Tetragonal Ca2CoPtN from first principles

The starting structure is a calculated one from the Alexandria database (agm001617618).

Method
Structure relaxed by PBEsol in our DFT code. Relaxed separately: the hybrid HSE06 (our DFT code).

Computing times, on virtual CPUs of a shared AMD EPYC server
Method | k-points | One run
PBEsol (our DFT code) | 8×8×12 | 32 s on 1 CPU
r2SCAN (our DFT code) | 8×8×12 | 29 s on 1 CPU
mBEEF (VASP) | 8×8×12 | not given
HSE06 (our DFT code) | 7×7×10 | 40 s on 4 CPUs
PBEsol+DMFT (w2dynamics) | 14×10×10 | not given
One run is the wall time to compute the 5-atom cell from scratch, at fixed geometry with those k-points, plus any analysis of its bands, orbitals and charges, which differs between methods. DMFT's k-points and times are for primitive cells, which can have fewer atoms, and one run covers its bands and all the iterations of its loop.

The properties listed below are for a state with no moment on Co. The plasma energy is the unscreened one, from the bands' slopes on the Fermi surface, which was sampled on a fine grid of its own, and not on the k-mesh. It is not the plasmon's energy, which is shifted by transitions between bands. Among metals that have been measured, Drude fits to optical data mostly come within 10% of such values for simple and noble metals. They are up to about 40% lower for transition metals and their compounds, and lower still for strongly correlated ones. The mean over directions is a root mean square, and can be far from the value in any one direction: here the values in the basal plane and along c differ by a factor of up to 3.1. Spin-orbit coupling can matter with Pt: in tests on metals with 5d elements, it lowered the plasma energy by 5% typically and 17% at most. The product ρλ of resistivity and mean free path follows from the Fermi surface alone, which was sampled on a fine grid of its own, and not on the k-mesh. It assumes one mean free path λ for all electrons, and gives neither ρ nor λ by itself. The smaller it is, the less resistivity a thin film's or wire's surfaces add. As a guide to real films it is rough: among metals that have been measured, fits to resistivity against thickness match it for some, and are larger for most, at times tenfold. The mean over directions is a harmonic one, and can be far from the value in any one direction: here the values in the basal plane and along c differ by a factor of up to 9.1. Spin-orbit coupling can matter with Pt: in tests on W and Pt, it raised ρλ by 10 to 25%. HSE06 tends to make a metal's bands too wide and its moments too large, so a GGA is often nearer to measurement.

Structure
The crystal is tetragonal (P4/mmm). Its primitive cell in extended XYZ format, in Å:
5
Lattice="4.936 0 0 0 4.936 0 0 0 3.4458" pbc="T T T"
N 0 0 1.723
Ca 0 2.468 1.723
Ca 2.468 0 1.723
Co 0 0 0
Pt 2.468 2.468 0

Properties
Formation energy (eV/atom): PBEsol gives −0.691, HSE06 gives −0.531
Volume per atom (Å³): PBEsol gives 16.79, HSE06 gives 17.37
Drude plasma energy (mean over directions), in eV: PBEsol gives 3.73
Resistivity times mean free path, ρλ (mean over directions), in 10⁻¹⁶ Ω m²: PBEsol gives 17.5

It has no band gap in PBEsol. It has none in HSE06 either. OptB88-vdW in the program VASP disagrees on the formation energy, giving −0.866 eV/atom. Dynamical mean-field theory (PBEsol+DMFT in w2dynamics; U = 8.1 eV and J = 0.88 eV on Co d; a static U of 6 eV on N p) describes the paramagnet at 600 K. Such results depend on U and J, and some true Mott insulators stay metals. The paramagnet is a metal whose quasiparticles are damped, so its mass enhancement is rough. It has a mass enhancement of 3.9 and unscreened d moments of up to 1.4 μB.

Stability
At 0 K, PBEsol finds an imaginary vibration in a supercell of 180 atoms, which may only come from too few k-points, though r2SCAN in our DFT code finds no imaginary vibration at the zone centre.